Relaxed structures: GeSiO4

Biaxial strain was applied to GeSiO4 in the (100) plane. Positive strain is tensile. The atoms and the rest of the lattice relaxed, so that the only stress is the imposed one.

GeSiO4 (P-421m), -1.6% biaxial strain in the (100) plane, relaxed in PBEsol (VASP):
{"group": "P2_12_12", "cell": {"a": 4.236, "b": 4.377, "c": 5.491}, "sites": [["Ge", "2a", 0, 0, 0.8712], ["O", "4c", 0.1976, 0.8181, 0.1366], ["O", "4c", 0.2061, 0.8091, 0.6135], ["Si", "2a", 0, 0, 0.3791]]}

GeSiO4 (P-421m), -0.8% biaxial strain in the (100) plane, relaxed in PBEsol (VASP):
{"group": "P2_12_12", "cell": {"a": 4.271, "b": 4.341, "c": 5.536}, "sites": [["Ge", "2a", 0, 0, 0.8711], ["O", "4c", 0.1932, 0.8141, 0.1366], ["O", "4c", 0.2019, 0.8052, 0.6135], ["Si", "2a", 0, 0, 0.3792]]}

GeSiO4 (P-421m), +0.8% biaxial strain in the (100) plane, relaxed in PBEsol (VASP):
{"group": "P2_12_12", "cell": {"a": 4.271, "b": 4.339, "c": 5.625}, "sites": [["Ge", "2a", 0, 0, 0.1291], ["O", "4c", 0.1924, 0.8137, 0.8633], ["O", "4c", 0.2012, 0.8047, 0.3865], ["Si", "2a", 0, 0, 0.6205]]}

GeSiO4 (P-421m), +1.6% biaxial strain in the (100) plane, relaxed in PBEsol (VASP):
{"group": "P2_12_12", "cell": {"a": 4.238, "b": 4.374, "c": 5.67}, "sites": [["Ge", "2a", 0, 0, 0.1292], ["O", "4c", 0.1948, 0.8162, 0.8633], ["O", "4c", 0.2036, 0.8072, 0.3865], ["Si", "2a", 0, 0, 0.6204]]}

GeSiO4 (P-421m), +1.6% biaxial strain in the (100) plane, other dimensions held, relaxed in PBEsol (VASP):
{"group": "P2_12_12", "cell": {"a": 4.305, "b": 4.374, "c": 5.67}, "sites": [["Ge", "2a", 0, 0, 0.1291], ["O", "4c", 0.1913, 0.8139, 0.8632], ["O", "4c", 0.1998, 0.8052, 0.3866], ["Si", "2a", 0, 0, 0.6205]]}
